Tetragonal Mn10FeCoNi8 from first principles

This crystal was built from Mn5FeNi4 (P4/m; itself made from NiMn by substitution) by replacing 50% of the Fe by Co in an ordered pattern.

Structure relaxed by r2SCAN in the program VASP. Relaxed separately: PBEsol (VASP) and the machine-learned potential PET-OMat-S.

Computing times, on virtual CPUs of a shared Intel Xeon server
Method | k-points | One run
r2SCAN (VASP) | 6×6×6 | 61 min on 16 CPUs
PBEsol (VASP) | 6×6×6 | 6.6 min on 16 CPUs
PET-OMat-S | n/a | under 1 s on 1 CPU
One run is the wall time to compute the 20-atom cell from scratch, at fixed geometry with those k-points, plus any analysis of its bands, orbitals and charges, which differs between methods.

The formation energy's elemental references include antiferromagnetic fcc Mn. The density of states is a broadened average over interpolated bands, and can be 20% or more from the value at the Fermi level itself. The spins were started parallel, and another order may lie lower.

{"space_group": "I4/m (No. 87)", "abc_angstrom": [9.196, 9.196, 5.816], "angles": [90, 90, 90], "sites": [["Mn", "16i", 0.0982, 0.1969, 0.2503], ["Mn", "4d", 0, 0.5, 0.25], ["Co", "2a", 0, 0, 0], ["Fe", "2b", 0, 0, 0.5], ["Ni", "8h", 0.3011, 0.1013, 0], ["Ni", "8h", 0.199, 0.3989, 0]]}

Formation energy (eV/atom): r2SCAN gives −0.261, PBEsol gives 0.057, PET-OMat-S gives −0.045
Spin moment per atom (μB): r2SCAN gives 2.34, PBEsol gives 2.16
Volume per atom (Å³): r2SCAN gives 12.30, PBEsol gives 11.69, PET-OMat-S gives 12.20
Bulk modulus (GPa): PET-OMat-S gives 157
Density of states within 0.4 eV of E_F (states/eV per atom): r2SCAN gives 0.35, PBEsol gives 0.85

It has no band gap in r2SCAN. The force field MEAM has no result, as it relaxes the crystal to another structure.

At 0 K, PET-OMat-S finds no imaginary vibration in a supercell of 40 atoms. Its r2SCAN energy of mixing from Mn5FeNi4 and Mn5CoNi4 in the P4/m structure is +6 meV/atom.